Relaxed structures: Au2In

Films of Au2In with (100) faces were cut to different thicknesses. Each has the bulk's composition, and bare surfaces. The in-plane lattice was held at the bulk's, and all atoms relaxed.

Au2In (Cmc21), relaxed in PBEsol:
{"group": "Cmc2_1", "cell": {"a": 4.372, "b": 9.295, "c": 5.636}, "sites": [["Au", "4a", 0, 0.0491, 0.5344], ["Au", "4a", 0, 0.3894, 0.7175], ["In", "4a", 0, 0.3, 0.2385]]}

The (100) surface of Au2In (Cmc21), 4.4 Å film, relaxed in PBEsol (doubtful: the cells may differ in a second way, such as a distortion that only some of them made, so their differences needn't come from the stated change):
12
Lattice="5.6381 0 0 0 9.2955 0 0 0 15.205" pbc="T T F"
In 4.211 2.322 5.878
In 1.391 6.974 5.878
Au 1.391 2.323 6.566
Au 4.211 6.973 6.566
Au 2.801 0 7.603
Au 5.62 0 7.603
Au 2.801 4.648 7.602
Au 5.62 4.648 7.602
Au 4.211 2.325 8.639
Au 1.391 6.97 8.639
In 1.391 2.326 9.327
In 4.211 6.969 9.327

The (100) surface of Au2In (Cmc21), 6.6 Å film, relaxed in PBEsol (doubtful: the cells may differ in a second way, such as a distortion that only some of them made, so their differences needn't come from the stated change):
18
Lattice="5.6381 0 0 0 9.2955 0 0 0 17.41" pbc="T T F"
In 4.305 1.935 6.26
In 1.486 7.36 6.26
Au 1.306 0.956 6.59
Au 2.643 4.444 6.644
Au 5.462 4.852 6.644
Au 4.125 8.34 6.59
Au 3.175 0.632 8.705
In 1.303 2.84 8.705
Au 4.224 3.341 8.705
Au 1.405 5.954 8.705
In 4.122 6.456 8.705
Au 0.356 8.664 8.705
Au 1.306 0.956 10.82
Au 2.643 4.444 10.766
Au 5.462 4.852 10.766
Au 4.125 8.34 10.82
In 4.305 1.935 11.15
In 1.486 7.36 11.15

The (100) surface of Au2In (Cmc21), 8.8 Å film, relaxed in PBEsol (doubtful: the cells may differ in a second way, such as a distortion that only some of them made, so their differences needn't come from the stated change):
24
Lattice="5.6381 0 0 0 9.2955 0 0 0 19.615" pbc="T T F"
In 4.437 2.45 6.229
In 1.618 6.846 6.229
Au 0.207 0 6.349
Au 3.026 0 6.349
Au 3.029 4.645 7.439
Au 0.21 4.651 7.439
In 1.62 2.151 7.623
In 4.439 7.145 7.623
Au 4.463 2.474 9.175
Au 1.643 6.822 9.175
Au 3.051 0.002 9.266
Au 0.232 9.294 9.266
Au 0.232 4.646 10.349
Au 3.051 4.65 10.349
Au 1.643 2.174 10.44
Au 4.463 7.121 10.44
In 4.439 2.497 11.992
In 1.62 6.799 11.992
Au 0.21 0.003 12.176
Au 3.029 9.293 12.176
Au 0.207 4.648 13.266
Au 3.026 4.648 13.266
In 1.618 2.198 13.386
In 4.437 7.097 13.386
